Computed properties of Ag2Hg (I4/mmm)

Ag2Hg was modelled from In2Bi (P6/mmm) by replacing In by Ag, then replacing Bi by Hg, then relaxing it anew from a structure of space group Fmmm.

VASP relaxed the cell in PBE, with PBE PAW potentials (Ag, Hg), a 450 eV cutoff, Gaussian smearing of 0.1 eV. A copy was also relaxed with the machine-learned potential PET-OMAD-S.

Computing times, on virtual CPUs of a shared server
Method | k-points | One run
PBE (VASP) | 12×12×12 | 74 s on 1 CPU
PET-OMAD-S | n/a | under 1 s on 1 CPU
One run is the wall time to compute the 3-atom cell from scratch, at fixed geometry with those k-points, plus any analysis of its bands, orbitals and charges, which differs between methods.

The cell relaxed into a higher symmetry, space group 139. The density of states is a broadened average over interpolated bands, and can be 20% or more from the value at the Fermi level itself. The Fermi velocity is from interpolated bands, which at times puts it 10 to 20% too low.

Property | Method and value
Formation energy (eV/atom) | PBE gives 0.052, PET-OMAD-S gives 0.009
Volume per atom (Å³) | PBE gives 19.51, PET-OMAD-S gives 17.98
Bulk modulus (GPa) | PET-OMAD-S gives 92
Density of states at E_F (states/eV per atom) | PBE gives 0.29
Mean Fermi velocity (10⁵ m/s) | PBE gives 11.9

It has no band gap in PBE.

At 0 K, PET-OMAD-S finds it unstable, with imaginary vibration in a supercell of 12 atoms (down to 26i cm⁻¹). In PBE it is unstable against its elements.

The crystal is tetragonal (I4/mmm). Its primitive cell in POSCAR format:
Ag2Hg
1.0
2.1867 2.1868 0
-2.1867 2.1868 0
2.1867 0 6.1194
Ag Hg
2 1
Direct
0.6719 0.3281 0.6563
0.3281 0.6719 0.3437
0 0 0